Relaxed structures: TiAs

In TiAs, one As atom in 16 (site 2 of 2) was replaced by P, Sn or Pb. All runs used one cell of 32 atoms, in which the atoms and the lattice relaxed.

TiAs (P63/mmc), relaxed in r2SCAN+rVV10 (VASP):
{"group": "P6_3/mmc", "cell": {"a": 3.634, "c": 12.024}, "sites": [["As", "2a", 0, 0, 0], ["As", "2c", "1/3", "2/3", 0.25], ["Ti", "4f", "1/3", "2/3", 0.6176]]}

P substituting for As (site 2 of 2) in TiAs (P63/mmc), 1 in 16, relaxed in PBE (VASP):
{"group": "P-6m2", "cell": {"a": 7.29, "c": 12.059}, "sites": [["As", "1e", "2/3", "1/3", 0], ["As", "2h", "1/3", "2/3", 0.2566], ["As", "3j", 0.1668, 0.3337, 0], ["As", "3k", 0.5002, 0.0005, 0.5], ["As", "6n", 0.3345, 0.1673, 0.2492], ["P", "1b", 0, 0, 0.5], ["Ti", "2g", 0, 0, 0.133], ["Ti", "2i", "2/3", "1/3", 0.3679], ["Ti", "6n", 0.0035, 0.5017, 0.1331], ["Ti", "6n", 0.1605, 0.321, 0.3699]]}

Sn substituting for As (site 2 of 2) in TiAs (P63/mmc), 1 in 16, relaxed in PBE (VASP):
{"group": "P-6m2", "cell": {"a": 7.338, "c": 12.146}, "sites": [["As", "1e", "2/3", "1/3", 0], ["As", "2h", "1/3", "2/3", 0.2388], ["As", "3j", 0.1665, 0.3329, 0], ["As", "3k", 0.0014, 0.5007, 0.5], ["As", "6n", 0.3305, 0.1653, 0.2518], ["Sn", "1b", 0, 0, 0.5], ["Ti", "2g", 0, 0, 0.1312], ["Ti", "2i", "2/3", "1/3", 0.3666], ["Ti", "6n", 0.1764, 0.3527, 0.3628], ["Ti", "6n", 0.5036, 0.0072, 0.1316]]}

Pb substituting for As (site 2 of 2) in TiAs (P63/mmc), 1 in 16, relaxed in PBE (VASP):
{"group": "P-6m2", "cell": {"a": 7.35, "c": 12.15}, "sites": [["As", "1e", "2/3", "1/3", 0], ["As", "2h", "1/3", "2/3", 0.236], ["As", "3j", 0.1663, 0.3326, 0], ["As", "3k", 0.002, 0.501, 0.5], ["As", "6n", 0.3302, 0.1651, 0.2522], ["Pb", "1b", 0, 0, 0.5], ["Ti", "2g", 0, 0, 0.1311], ["Ti", "2i", "2/3", "1/3", 0.3665], ["Ti", "6n", 0.1786, 0.3572, 0.3616], ["Ti", "6n", 0.5043, 0.0087, 0.1313]]}

Pb substituting for As (site 2 of 2) in TiAs (P63/mmc), 1 in 16, relaxed in r2SCAN+rVV10 (VASP):
{"group": "P-6m2", "cell": {"a": 7.309, "c": 12.084}, "sites": [["As", "1e", "2/3", "1/3", 0], ["As", "2h", "1/3", "2/3", 0.2381], ["As", "3j", 0.1663, 0.3325, 0], ["As", "3k", 0.0023, 0.5012, 0.5], ["As", "6n", 0.3309, 0.1655, 0.2517], ["Pb", "1b", 0, 0, 0.5], ["Ti", "2g", 0, 0, 0.131], ["Ti", "2i", "2/3", "1/3", 0.3671], ["Ti", "6n", 0.1773, 0.3547, 0.362], ["Ti", "6n", 0.5033, 0.0066, 0.1311]]}
